Relaxed structures: YNbSi

Films of YNbSi were cut with (001) or (100) faces. Each has the bulk's composition, and bare surfaces. Indices refer to the conventional cell of the ordered crystal (I4/mmm). The in-plane lattice was held at the bulk's, and all atoms relaxed.

The (001) surface of YNbSi (I4/mmm), 15.5 Å film, relaxed in r2SCAN:
12
Lattice="3.9912 0 0 0 3.9912 0 0 0 26.1671" pbc="T T F"
Y 1.996 1.996 6.509
Si 0 0 7.285
Nb 1.996 0 9.174
Nb 0 1.996 9.174
Si 0 0 11.093
Y 1.996 1.996 11.902
Y 0 0 14.265
Si 1.996 1.996 15.074
Nb 1.996 0 16.993
Nb 0 1.996 16.993
Si 1.996 1.996 18.882
Y 0 0 19.658

The (001) surface of YNbSi (I4/mmm), 15.5 Å film, relaxed in PBEsol:
12
Lattice="3.943 0 0 0 3.943 0 0 0 26.1671" pbc="T T F"
Y 1.971 1.971 6.562
Si 0 0 7.333
Nb 1.971 0 9.215
Nb 0 1.971 9.215
Si 0 0 11.131
Y 1.971 1.971 11.931
Y 0 0 14.236
Si 1.971 1.971 15.036
Nb 1.971 0 16.952
Nb 0 1.971 16.952
Si 1.971 1.971 18.834
Y 0 0 19.605
